Th3ZrN4I4 (I4mm)

Th3ZrN4I4 was built from ThNI (P4/nmm) by replacing 25% of the Th by Zr in an ordered pattern.

How was it computed?
Structure relaxed by rev-vdW-DF2 in the program VASP. Also run on that structure: the hybrid RS-DDH (VASP). Relaxed separately: the machine-learned potential SevenNet-l3i5+D3(BJ).

Computing times, on virtual CPUs of a shared Intel Xeon server
Method | k-points | One run
rev-vdW-DF2 (VASP) | 4×4×4 | 3.9 min on 6 CPUs
RS-DDH (VASP) | 2×2×2 | 5.6 min on 4 CPUs
SevenNet-l3i5+D3(BJ) | n/a | 1.1 s on 1 CPU
One run is the wall time to compute the 12-atom cell from scratch, at fixed geometry with those k-points, plus any analysis of its bands, orbitals and charges, which differs between methods. One run of RS-DDH (VASP) leaves out the run for its permittivity.

A machine-learned potential finds that this structure, once disturbed, distorts and gains at least 14 meV per atom. Spin-orbit coupling is left out of the properties listed below, though the crystal holds I and Th. The formation energy's elemental references include the I2 molecule. RS-DDH is a range-separated dielectric-dependent hybrid on PBE, with a quarter of exact exchange within the Thomas-Fermi range and a share 1/ε∞ beyond it. By the cell's electronic permittivity in PBEsol, 1/ε∞ is 14.9%.

Where are the atoms?
The crystal is tetragonal (I4mm). Its primitive cell in extended XYZ format, in Å:
12
Lattice="-4.0331 4.0331 0 -4.0331 -4.0331 0 4.0331 0 9.2619" pbc="T T T"
N -8.027 0 0.043
N -4.073 0 0.043
N -6.05 1.977 0.043
N -6.05 -1.977 0.043
I 2.017 0 6.158
I -2.017 0 6.145
I -4.033 -2.017 3.078
I -4.033 2.017 3.078
Zr -6.05 0 0.907
Th -2.017 0 1.225
Th 0 2.017 8.143
Th 0 -2.017 8.143

What is known of its stability?
At 0 K, SevenNet-l3i5+D3(BJ) finds it unstable, with imaginary vibration in a supercell of 48 atoms (down to 36i cm⁻¹).

What does the calculation predict?
Property | rev-vdW-DF2 | RS-DDH | SevenNet-l3i5+D3(BJ)
Band gap (eV) | 2.21 | 3.37 | n/a
Formation energy (eV/atom) | −1.927 | n/a | −1.896
Volume per atom (Å³) | 25.11 | n/a | 24.88
Bulk modulus (GPa) | n/a | n/a | 35

In rev-vdW-DF2 the gap is indirect; the valence edge is mainly I p and N p; the conduction edge is mainly Zr d.